Relaxed structures: NiFe

Superlattices of NiFe and NiMn were built with (0001) interfaces. Each has n planes of Fe and then n of Mn, and n was varied. Each stands free: its atoms and lattice relaxed, so the two kinds of layer share one in-plane lattice. The two pure crystals are given unstrained, in the same structure.

NiFe (P-6m2), spin-polarized, relaxed in PW91 (GPAW):
{"group": "P-6m2", "cell": {"a": 2.515, "c": 4.134}, "sites": [["Fe", "1b", 0, 0, 0.5], ["Ni", "1c", "1/3", "2/3", 0]]}

Ni2MnFe (P-6m2), 1 + 1 superlattice, spin-polarized, relaxed in PW91 (GPAW):
{"group": "P-6m2", "cell": {"a": 2.496, "c": 8.166}, "sites": [["Fe", "1b", 0, 0, 0.5], ["Mn", "1a", 0, 0, 0], ["Ni", "2h", "1/3", "2/3", 0.2455]]}

Ni2MnFe (P-6m2), 2 + 2 superlattice, spin-polarized, relaxed in PBEsol (VASP):
{"group": "P-6m2", "cell": {"a": 2.453, "c": 16.072}, "sites": [["Fe", "2g", 0, 0, 0.3735], ["Mn", "2g", 0, 0, 0.1239], ["Ni", "1c", "1/3", "2/3", 0], ["Ni", "1d", "1/3", "2/3", 0.5], ["Ni", "2h", "1/3", "2/3", 0.2467]]}

Ni2MnFe (P-6m2), 4 + 4 superlattice, spin-polarized, relaxed in PBEsol (VASP):
{"group": "P-6m2", "cell": {"a": 2.451, "c": 32.212}, "sites": [["Fe", "2g", 0, 0, 0.3101], ["Fe", "2g", 0, 0, 0.4367], ["Mn", "2g", 0, 0, 0.0618], ["Mn", "2g", 0, 0, 0.1855], ["Ni", "1c", "1/3", "2/3", 0], ["Ni", "1d", "1/3", "2/3", 0.5], ["Ni", "2h", "1/3", "2/3", 0.1237], ["Ni", "2h", "1/3", "2/3", 0.2469], ["Ni", "2h", "1/3", "2/3", 0.3734]]}

NiMn (P-6m2), relaxed in PBEsol (VASP) (doubtful):
{"group": "P-6m2", "cell": {"a": 2.435, "c": 4.0}, "sites": [["Mn", "1b", 0, 0, 0.5], ["Ni", "1c", "1/3", "2/3", 0]]}

NiMn (P-6m2), relaxed in PW91 (GPAW) (doubtful):
{"group": "P-6m2", "cell": {"a": 2.471, "c": 4.06}, "sites": [["Mn", "1b", 0, 0, 0.5], ["Ni", "1c", "1/3", "2/3", 0]]}
